Sn2Si3Ge3C2 (P3m1)

This crystal was derived from Sn2Si3C5 (P3m1; itself made from SiC by substitution) by replacing 60% of the C by Ge in an ordered pattern.

Method
Structure relaxed by PBE in the program GPAW.

Computing times, on virtual CPUs of a shared server
Method | k-points | One run
PBE (GPAW) | 11×11×2 | 2.6 min on 2 CPUs
r2SCAN (VASP) | 11×11×2 | not given
One run is the wall time to compute the 10-atom cell from scratch, at fixed geometry with those k-points, plus any analysis of its bands, orbitals and charges, which differs between methods.

A machine-learned potential finds that this structure, once disturbed, distorts and gains at least 54 meV per atom. The density of states is a broadened average over interpolated bands, and can be 20% or more from the value at the Fermi level itself. The formation energy's elemental references include diamond-cubic C.

Structure
The crystal is trigonal (P3m1). Its primitive cell in extended XYZ format, in Å:
10
Lattice="3.7765 0 0 -1.8882 3.2705 0 0 0 15.9284" pbc="T T T"
C 0 0 14.693
C 0 0 8.889
Ge 1.888 1.09 6.088
Ge 0 2.18 2.118
Ge 0 2.18 11.828
Si 0 0 6.985
Si 0 0 12.757
Si 0 2.18 9.407
Sn 0 2.18 15.373
Sn 1.888 1.09 3.45

Stability
In PBE it is unstable against its elements.

Properties
Method | Formation energy (eV/atom) | Volume per atom (Å³) | Density of states within 0.4 eV of E_F (states/eV per atom)
PBE | 0.451 | 19.67 | 0.19

It has no band gap in PBE. The machine-learned potential SevenNet-0 has no result, as it relaxes the crystal to another structure.